Relaxed structures: CuBiTe2

Hydrostatic pressure was applied to CuBiTe2. The atoms and the lattice relaxed at each pressure.

CuBiTe2 (R3m), at 1 GPa, relaxed in PBE (GPAW):
{"group": "R3m", "cell": {"a": 4.411, "c": 23.214}, "sites": [["Bi", "3a", 0, 0, 0.0129], ["Cu", "3a", 0, 0, 0.4886], ["Te", "3a", 0, 0, 0.1445], ["Te", "3a", 0, 0, 0.605]]}

CuBiTe2 (R3m), at 2 GPa, relaxed in PBE (GPAW):
{"group": "R3m", "cell": {"a": 4.369, "c": 23.053}, "sites": [["Bi", "3a", 0, 0, 0.9864], ["Cu", "3a", 0, 0, 0.5125], ["Te", "3a", 0, 0, 0.3956], ["Te", "3a", 0, 0, 0.8544]]}

CuBiTe2 (R3m), at 3 GPa, relaxed in PBE (GPAW):
{"group": "R3m", "cell": {"a": 4.343, "c": 22.621}, "sites": [["Bi", "3a", 0, 0, 0.0151], ["Cu", "3a", 0, 0, 0.482], ["Te", "3a", 0, 0, 0.1494], ["Te", "3a", 0, 0, 0.6045]]}
